Relaxed structures: Sn3S4Se2

A uniaxial stress strained a sheet of Sn3S4Se2 in its plane, at right angles to a shortest lattice vector. Positive strain is tensile. The atoms and the rest of the lattice relaxed, so that the only stress is the imposed one.

A sheet of Sn3S4Se2, -0.75% uniaxial strain in its plane, at right angles to a shortest lattice vector, relaxed in PBEsol (GPAW):
9
Lattice="9.5089 -1.8524 0 0 3.7048 0 0 0 16.2689" pbc="T T F"
Se 1.042 0 6.497
S 7.372 0 6.704
S 4.263 1.852 6.658
Sn 3.188 0 8.106
Sn 0 1.852 8.134
Sn 6.321 1.852 8.163
S 5.246 0 9.611
S 2.137 1.852 9.565
Se 8.467 1.852 9.772

A sheet of Sn3S4Se2, +0.75% uniaxial strain in its plane, at right angles to a shortest lattice vector, relaxed in PBEsol (GPAW):
9
Lattice="9.6526 -1.8458 0 0 3.6916 0 0 0 16.2689" pbc="T T F"
Se 1.063 0 6.505
S 7.487 0 6.71
S 4.328 1.846 6.666
Sn 3.238 0 8.109
Sn 0 1.846 8.134
Sn 6.415 1.846 8.16
S 5.324 0 9.603
S 2.165 1.846 9.559
Se 8.59 1.846 9.764

A sheet of Sn3S4Se2, +1.5% uniaxial strain in its plane, at right angles to a shortest lattice vector, relaxed in PBEsol (GPAW):
9
Lattice="9.7244 -1.8429 0 0 3.6857 0 0 0 16.2689" pbc="T T F"
Se 1.073 0 6.509
S 7.544 0 6.713
S 4.36 1.843 6.67
Sn 3.262 0 8.11
Sn 0 1.843 8.134
Sn 6.462 1.843 8.159
S 5.364 0 9.599
S 2.18 1.843 9.556
Se 8.652 1.843 9.76

A sheet of Sn3S4Se2, +1.5% uniaxial strain in its plane, at right angles to a shortest lattice vector, other dimensions held, relaxed in PBEsol (GPAW):
9
Lattice="9.7244 -1.849 0 0 3.698 0 0 0 16.2689" pbc="T T F"
Se 1.072 0 6.512
S 7.544 0 6.715
S 4.359 1.849 6.672
Sn 3.263 0 8.111
Sn 0 1.849 8.134
Sn 6.462 1.849 8.158
S 5.365 0 9.597
S 2.181 1.849 9.554
Se 8.652 1.849 9.757
